Relaxed structures: Mo5Ir4Rh

Films of Mo5Ir4Rh with (110) faces were cut to different thicknesses. Each has the bulk's composition, and bare surfaces. The in-plane lattice was held at the bulk's, and all atoms relaxed.

Mo5Ir4Rh (P4/mmm), relaxed in PBEsol:
{"group": "P4/mmm", "cell": {"a": 2.733, "c": 19.394}, "sites": [["Ir", "2h", 0.5, 0.5, 0.1002], ["Ir", "2h", 0.5, 0.5, 0.3008], ["Mo", "1a", 0, 0, 0], ["Mo", "2g", 0, 0, 0.2004], ["Mo", "2g", 0, 0, 0.4006], ["Rh", "1d", 0.5, 0.5, 0.5]]}

The (110) surface of Mo5Ir4Rh (P4/mmm), 3.9 Å film, relaxed in r2SCAN:
20
Lattice="19.4801 0 0 0 3.8856 0 0 0 14.9327" pbc="T T F"
Ir 1.934 0 6.589
Ir 5.838 0 6.593
Rh 9.74 0 6.594
Ir 13.643 0 6.593
Ir 17.546 0 6.589
Mo 0 1.943 6.643
Mo 3.891 1.943 6.655
Mo 7.774 1.943 6.668
Mo 11.706 1.943 6.668
Mo 15.589 1.943 6.655
Mo 0 0 8.29
Mo 3.891 0 8.278
Mo 7.774 0 8.264
Mo 11.706 0 8.264
Mo 15.589 0 8.278
Ir 1.934 1.943 8.344
Ir 5.838 1.943 8.34
Rh 9.74 1.943 8.338
Ir 13.643 1.943 8.34
Ir 17.546 1.943 8.344

The (110) surface of Mo5Ir4Rh (P4/mmm), 3.9 Å film, relaxed in PBEsol:
20
Lattice="19.3938 0 0 0 3.8654 0 0 0 14.9327" pbc="T T F"
Ir 1.929 0 6.596
Ir 5.814 0 6.599
Rh 9.697 0 6.601
Ir 13.58 0 6.599
Ir 17.465 0 6.596
Mo 0 1.933 6.642
Mo 3.875 1.933 6.651
Mo 7.746 1.933 6.665
Mo 11.648 1.933 6.665
Mo 15.518 1.933 6.651
Mo 0 0 8.291
Mo 3.875 0 8.281
Mo 7.746 0 8.268
Mo 11.648 0 8.268
Mo 15.518 0 8.281
Ir 1.929 1.933 8.337
Ir 5.814 1.933 8.333
Rh 9.697 1.933 8.332
Ir 13.58 1.933 8.333
Ir 17.465 1.933 8.337

The (110) surface of Mo5Ir4Rh (P4/mmm), 5.8 Å film, relaxed in r2SCAN:
30
Lattice="19.4801 0 0 0 3.8856 0 0 0 16.8654" pbc="T T F"
Mo 0 1.943 6.511
Mo 3.873 1.943 6.515
Mo 15.607 1.943 6.515
Ir 1.943 0 6.594
Ir 5.868 0 6.598
Rh 9.74 0 6.581
Ir 13.612 0 6.598
Ir 17.537 0 6.594
Mo 7.728 1.943 6.562
Mo 11.752 1.943 6.562
Mo 0 0 8.433
Mo 3.895 0 8.433
Mo 7.813 0 8.433
Mo 11.668 0 8.433
Mo 15.585 0 8.433
Ir 1.943 1.943 8.433
Ir 5.826 1.943 8.433
Rh 9.74 1.943 8.433
Ir 13.654 1.943 8.433
Ir 17.537 1.943 8.433
Ir 1.943 0 10.271
Ir 5.868 0 10.268
Rh 9.74 0 10.284
Ir 13.612 0 10.268
Ir 17.537 0 10.271
Mo 7.728 1.943 10.303
Mo 11.752 1.943 10.303
Mo 0 1.943 10.354
Mo 3.873 1.943 10.35
Mo 15.607 1.943 10.35

The (110) surface of Mo5Ir4Rh (P4/mmm), 5.8 Å film, relaxed in PBEsol:
30
Lattice="19.3938 0 0 0 3.8654 0 0 0 16.8654" pbc="T T F"
Mo 0 1.933 6.52
Mo 3.862 1.933 6.521
Mo 15.532 1.933 6.521
Ir 1.938 0 6.603
Ir 5.843 0 6.606
Rh 9.697 0 6.593
Ir 13.551 0 6.606
Ir 17.456 0 6.603
Mo 7.706 1.933 6.564
Mo 11.688 1.933 6.564
Mo 0 0 8.433
Mo 3.879 0 8.433
Mo 7.78 0 8.433
Mo 11.614 0 8.433
Mo 15.515 0 8.433
Ir 1.935 1.933 8.433
Ir 5.803 1.933 8.433
Rh 9.697 1.933 8.433
Ir 13.59 1.933 8.433
Ir 17.459 1.933 8.433
Ir 1.938 0 10.262
Ir 5.843 0 10.26
Rh 9.697 0 10.272
Ir 13.551 0 10.26
Ir 17.456 0 10.262
Mo 0 1.933 10.345
Mo 3.862 1.933 10.344
Mo 7.706 1.933 10.302
Mo 11.688 1.933 10.302
Mo 15.532 1.933 10.344

The (110) surface of Mo5Ir4Rh (P4/mmm), 7.7 Å film, relaxed in r2SCAN:
40
Lattice="19.4801 0 0 0 3.8856 0 0 0 18.7981" pbc="T T F"
Ir 1.945 0 6.578
Ir 5.86 0 6.588
Rh 9.74 0 6.571
Ir 13.62 0 6.588
Ir 17.535 0 6.578
Mo 0 1.943 6.587
Mo 3.901 1.943 6.58
Mo 7.751 1.943 6.615
Mo 11.729 1.943 6.615
Mo 15.579 1.943 6.58
Mo 0 0 8.34
Mo 3.896 0 8.333
Mo 7.808 0 8.341
Mo 11.672 0 8.341
Mo 15.584 0 8.333
Ir 1.948 1.943 8.423
Ir 5.843 1.943 8.43
Rh 9.74 1.943 8.419
Ir 13.638 1.943 8.43
Ir 17.532 1.943 8.423
Ir 1.948 0 10.375
Ir 5.843 0 10.369
Rh 9.74 0 10.379
Ir 13.638 0 10.369
Ir 17.532 0 10.375
Mo 0 1.943 10.459
Mo 3.896 1.943 10.465
Mo 7.808 1.943 10.457
Mo 11.672 1.943 10.457
Mo 15.584 1.943 10.465
Mo 0 0 12.211
Mo 3.901 0 12.219
Mo 7.751 0 12.183
Mo 11.729 0 12.183
Mo 15.579 0 12.219
Ir 1.945 1.943 12.22
Ir 5.86 1.943 12.21
Rh 9.74 1.943 12.228
Ir 13.62 1.943 12.21
Ir 17.535 1.943 12.22

The (110) surface of Mo5Ir4Rh (P4/mmm), 7.7 Å film, relaxed in PBEsol:
40
Lattice="19.3938 0 0 0 3.8654 0 0 0 18.7981" pbc="T T F"
Ir 1.937 0 6.593
Ir 5.835 0 6.602
Rh 9.697 0 6.587
Ir 13.558 0 6.602
Ir 17.456 0 6.593
Mo 0 1.933 6.595
Mo 3.884 1.933 6.591
Mo 7.727 1.933 6.624
Mo 11.667 1.933 6.624
Mo 15.51 1.933 6.591
Mo 3.881 0 8.348
Mo 15.513 0 8.348
Mo 0 0 8.354
Mo 7.776 0 8.355
Mo 11.618 0 8.355
Ir 1.94 1.933 8.428
Ir 5.818 1.933 8.434
Rh 9.697 1.933 8.423
Ir 13.575 1.933 8.434
Ir 17.454 1.933 8.428
Ir 1.94 0 10.37
Ir 5.818 0 10.364
Rh 9.697 0 10.375
Ir 13.575 0 10.364
Ir 17.454 0 10.37
Mo 0 1.933 10.445
Mo 7.776 1.933 10.443
Mo 11.618 1.933 10.443
Mo 3.881 1.933 10.451
Mo 15.513 1.933 10.451
Mo 0 0 12.203
Mo 3.884 0 12.208
Mo 7.727 0 12.174
Mo 11.667 0 12.174
Mo 15.51 0 12.208
Ir 1.937 1.933 12.205
Ir 5.835 1.933 12.196
Rh 9.697 1.933 12.212
Ir 13.558 1.933 12.196
Ir 17.456 1.933 12.205
